Relaxed structures: LiNiO2

Biaxial strain was applied to LiNiO2 in the (0001) plane. Positive strain is tensile. Indices refer to the conventional cell of the ordered crystal (R-3m). On the cubic axes of the simpler crystal in which Li and Ni aren't told apart, (0001) is of the type {111}. The atoms and the rest of the lattice relaxed, so that the only stress is the imposed one.

LiNiO2 (R-3m), spin-polarized, unstable to distortion according to a learned potential, relaxed in PBE (Quantum ESPRESSO):
{"group": "R-3m", "cell": {"a": 2.896, "c": 14.2}, "sites": [["Li", "3a", 0, 0, 0], ["Ni", "3b", 0, 0, 0.5], ["O", "6c", 0, 0, 0.2405]]}

LiNiO2 (R-3m), -1.5% biaxial strain in the (0001) plane, spin-polarized, relaxed in PBE (Quantum ESPRESSO):
{"group": "R-3m", "cell": {"a": 2.853, "c": 14.336}, "sites": [["Li", "3a", 0, 0, 0], ["Ni", "3b", 0, 0, 0.5], ["O", "6c", 0, 0, 0.2412]]}

LiNiO2 (R-3m), -0.75% biaxial strain in the (0001) plane, spin-polarized, relaxed in PBE (Quantum ESPRESSO):
{"group": "R-3m", "cell": {"a": 2.874, "c": 14.27}, "sites": [["Li", "3a", 0, 0, 0], ["Ni", "3b", 0, 0, 0.5], ["O", "6c", 0, 0, 0.2408]]}

LiNiO2 (R-3m), +0.75% biaxial strain in the (0001) plane, spin-polarized, relaxed in PBE (Quantum ESPRESSO):
{"group": "R-3m", "cell": {"a": 2.918, "c": 14.131}, "sites": [["Li", "3a", 0, 0, 0], ["Ni", "3b", 0, 0, 0.5], ["O", "6c", 0, 0, 0.2401]]}

LiNiO2 (R-3m), +1.5% biaxial strain in the (0001) plane, spin-polarized, relaxed in PBE (Quantum ESPRESSO):
{"group": "R-3m", "cell": {"a": 2.94, "c": 14.065}, "sites": [["Li", "3a", 0, 0, 0], ["Ni", "3b", 0, 0, 0.5], ["O", "6c", 0, 0, 0.2398]]}

LiNiO2 (R-3m), +1.5% biaxial strain in the (0001) plane, other dimensions held, spin-polarized, relaxed in PBE (Quantum ESPRESSO):
{"group": "R-3m", "cell": {"a": 2.94, "c": 14.2}, "sites": [["Li", "3a", 0, 0, 0], ["Ni", "3b", 0, 0, 0.5], ["O", "6c", 0, 0, 0.2394]]}
